Relaxed structures: RuCoSi4

Hydrostatic pressure was applied to RuCoSi4. The atoms and the lattice relaxed at each pressure.

RuCoSi4 (R-3m), at 5 GPa, relaxed in r2SCAN (VASP):
{"group": "R-3m", "cell": {"a": 3.684, "c": 20.405}, "sites": [["Co", "3a", 0, 0, 0], ["Ru", "3b", 0, 0, 0.5], ["Si", "6c", 0, 0, 0.1094], ["Si", "6c", 0, 0, 0.3756]]}

RuCoSi4 (R-3m), at 10 GPa, relaxed in r2SCAN (VASP):
{"group": "R-3m", "cell": {"a": 3.656, "c": 20.257}, "sites": [["Co", "3a", 0, 0, 0], ["Ru", "3b", 0, 0, 0.5], ["Si", "6c", 0, 0, 0.1094], ["Si", "6c", 0, 0, 0.3754]]}

RuCoSi4 (R-3m), at 20 GPa, relaxed in r2SCAN (VASP):
{"group": "R-3m", "cell": {"a": 3.608, "c": 19.995}, "sites": [["Co", "3a", 0, 0, 0], ["Ru", "3b", 0, 0, 0.5], ["Si", "6c", 0, 0, 0.1095], ["Si", "6c", 0, 0, 0.3753]]}

RuCoSi4 (R-3m), at 20 GPa, relaxed in PBEsol (VASP):
{"group": "R-3m", "cell": {"a": 3.616, "c": 19.82}, "sites": [["Co", "3a", 0, 0, 0], ["Ru", "3b", 0, 0, 0.5], ["Si", "6c", 0, 0, 0.1106], ["Si", "6c", 0, 0, 0.3748]]}
